Relaxed structures: In7Sn2

In In7Sn2, every In atom was replaced by Cd or Pb. Each began in the structure of In7Sn2, and the atoms and the lattice relaxed within its symmetry.

In7Sn2 (P-31m), relaxed in PBEsol (VASP):
{"group": "P-31m", "cell": {"a": 5.796, "c": 7.994}, "sites": [["In", "1a", 0, 0, 0], ["In", "6k", 0, 0.3326, 0.3349], ["Sn", "2c", "1/3", "2/3", 0]]}

Cd7Sn2 (P-31m), relaxed in PBEsol (VASP):
{"group": "P-31m", "cell": {"a": 5.685, "c": 7.241}, "sites": [["Cd", "1a", 0, 0, 0], ["Cd", "6k", 0, 0.3268, 0.3393], ["Sn", "2c", "1/3", "2/3", 0]]}

Pb7Sn2 (P-31m), relaxed in PBEsol (VASP):
{"group": "P-31m", "cell": {"a": 5.995, "c": 8.464}, "sites": [["Pb", "1a", 0, 0, 0], ["Pb", "6k", 0, 0.3357, 0.3276], ["Sn", "2c", "1/3", "2/3", 0]]}

Cd7Sn2 (P-31m), held on the lattice of In7Sn2, relaxed in r2SCAN (VASP):
{"group": "P-31m", "cell": {"a": 5.887, "c": 7.983}, "sites": [["Cd", "1a", 0, 0, 0], ["Cd", "6k", 0, 0.3283, 0.3387], ["Sn", "2c", "1/3", "2/3", 0]]}

Cd7Sn2 (P-31m), held on the lattice of In7Sn2, relaxed in PBEsol (VASP):
{"group": "P-31m", "cell": {"a": 5.797, "c": 7.992}, "sites": [["Cd", "1a", 0, 0, 0], ["Cd", "6k", 0, 0.3292, 0.3383], ["Sn", "2c", "1/3", "2/3", 0]]}
